Relaxed structures: ScBi

Films of ScBi with (110) faces were cut to different thicknesses. Each has the bulk's composition, and bare surfaces. The in-plane lattice was held at the bulk's, and all atoms relaxed.

The (110) surface of ScBi (Fm-3m), 6.3 Å film, relaxed in PBEsol (VASP):
6
Lattice="4.2015 0 0 0 5.9418 0 0 0 17.2" pbc="T T F"
Bi 2.101 2.971 6.288
Sc 2.101 0 6.658
Bi 0 0 8.6
Sc 0 2.971 8.6
Sc 2.101 0 10.542
Bi 2.101 2.971 10.912

The (110) surface of ScBi (Fm-3m), 8.4 Å film, relaxed in PBEsol (VASP):
8
Lattice="4.2015 0 0 0 5.9418 0 0 0 19.3" pbc="T T F"
Bi 2.101 2.971 6.235
Sc 2.101 0 6.802
Sc 0 2.971 8.381
Bi 0 0 8.741
Bi 2.101 2.971 10.559
Sc 2.101 0 10.919
Sc 0 2.971 12.498
Bi 0 0 13.065

The (110) surface of ScBi (Fm-3m), 10.5 Å film, relaxed in PBEsol (VASP):
10
Lattice="4.2015 0 0 0 5.9418 0 0 0 21.4" pbc="T T F"
Bi 2.101 2.971 6.239
Sc 2.101 0 6.712
Sc 0 2.971 8.522
Bi 0 0 8.64
Sc 2.101 0 10.7
Bi 2.101 2.971 10.7
Bi 0 0 12.76
Sc 0 2.971 12.878
Sc 2.101 0 14.688
Bi 2.101 2.971 15.161

The (110) surface of ScBi (Fm-3m), 12.6 Å film, relaxed in PBEsol (VASP):
12
Lattice="4.2015 0 0 0 5.9418 0 0 0 23.5" pbc="T T F"
Bi 2.101 2.971 6.245
Sc 2.101 0 6.766
Sc 0 2.971 8.459
Bi 0 0 8.697
Bi 2.101 2.971 10.614
Sc 2.101 0 10.82
Sc 0 2.971 12.68
Bi 0 0 12.886
Bi 2.101 2.971 14.803
Sc 2.101 0 15.041
Sc 0 2.971 16.734
Bi 0 0 17.255
